Hf2Pb2C (R-3m)

This crystal was built from Zr2In2C (R-3m) by replacing Zr by Hf, then replacing In by Pb.

Method
Structure relaxed by PBEsol in our DFT code. Relaxed separately: the hybrid HSE06 (our DFT code), the machine-learned potential PET-MAD-S 1.6 and rMS-RPBEl (VASP).

Computing times, on virtual CPUs of a shared AMD EPYC server
Method | k-points | One run
PBEsol (our DFT code) | 14×14×14 | 77 s on 1 CPU
rMS-RPBEl (VASP) | 14×14×14 | not given
r2SCAN (our DFT code) | 14×14×14 | 96 s on 1 CPU
HSE06 (our DFT code) | 11×11×11 | 32 s on 16 CPUs
PET-MAD-S 1.6 | n/a | under 1 s on 1 CPU
One run is the wall time to compute the 5-atom cell from scratch, at fixed geometry with those k-points, plus any analysis of its bands, orbitals and charges, which differs between methods.

PBEsol: This metal's shear constants change too much with the k-mesh or smearing to give. The formation energy's elemental references include diamond-cubic C. HSE06 tends to make a metal's bands too wide and its moments too large, so a GGA is often nearer to measurement. rMS-RPBEl is a regularised meta-GGA “made simple”, meant for molecules on metals. The density of states is a broadened average over interpolated bands, and can be 20% or more from the value at the Fermi level itself.

Structure
The crystal is trigonal (R-3m). Its primitive cell in JSON:
{"lattice_angstrom": [[-1.6567, -2.8695, 0.0], [-1.6567, 2.8695, 0.0], [1.6567, -0.9565, -10.8114]], "species": ["C", "Hf", "Hf", "Pb", "Pb"], "fractional": [[0.0, 0.0, 0.0], [0.7041, 0.4083, 0.1124], [0.2959, 0.5917, 0.8876], [0.5502, 0.1004, 0.6506], [0.4498, 0.8996, 0.3494]]}

Properties
Property | PBEsol | HSE06 | PET-MAD-S 1.6 | rMS-RPBEl
Formation energy (eV/atom) | −0.470 | −0.489 | −0.496 | −0.475
Volume per atom (Å³) | 20.56 | 21.61 | 21.54 | 21.06
Bulk modulus (GPa) | 67 | n/a | n/a | n/a
Density of states at E_F (states/eV per atom) | 0.61 | 0.57 | n/a | 0.62
Highest phonon at Γ (cm⁻¹) | 591 | 595 | 556 | n/a

It has no band gap in PBEsol, and the states at the Fermi level are mainly Hf d and Pb p. It has none in HSE06 either.

Stability
At 0 K, PBEsol finds no imaginary vibration at the zone centre, though r2SCAN in our DFT code finds it unstable against strain.